Relaxed structures: HAlO2

The crystal structure of HAlO2 was changed from Pnma to P21/m, Pmn21 or Pnnm. The composition was held, and the atoms and the lattice relaxed within each structure's symmetry.

HAlO2 (Pnma), relaxed in PBE+D3(BJ) (VASP):
{"group": "Pnma", "cell": {"a": 9.439, "b": 2.853, "c": 4.383}, "sites": [["Al", "4c", 0.1425, 0.75, 0.9495], ["H", "4c", 0.0933, 0.25, 0.4147], ["O", "4c", 0.0553, 0.25, 0.197], ["O", "4c", 0.1964, 0.25, 0.7003]]}

HAlO2 (Pmmn), unstable to distortion according to a learned potential, relaxed in PBE+D3(BJ) (VASP):
{"group": "Pmmn", "origin": 2, "cell": {"a": 2.895, "b": 3.75, "c": 5.93}, "sites": [["Al", "2b", 0.25, 0.75, 0.6382], ["H", "2a", 0.25, 0.25, 0.9968], ["O", "2a", 0.25, 0.25, 0.1604], ["O", "2a", 0.25, 0.25, 0.5805]]}

HAlO2 (Pmn21), relaxed in PBE+D3(BJ) (VASP):
{"group": "Pmn2_1", "cell": {"a": 2.844, "b": 4.216, "c": 4.724}, "sites": [["Al", "2a", 0, 0.7285, 0.9922], ["H", "2a", 0, 0.795, 0.4781], ["O", "2a", 0, 0.5046, 0.6475], ["O", "2a", 0, 0.9968, 0.3476]]}

HAlO2 (Pnnm), relaxed in PBE+D3(BJ) (VASP):
{"group": "Pnnm", "cell": {"a": 4.166, "b": 4.703, "c": 2.843}, "sites": [["Al", "2a", 0, 0, 0], ["H", "2c", 0, 0.5, 0], ["O", "4g", 0.239, 0.354, 0]]}
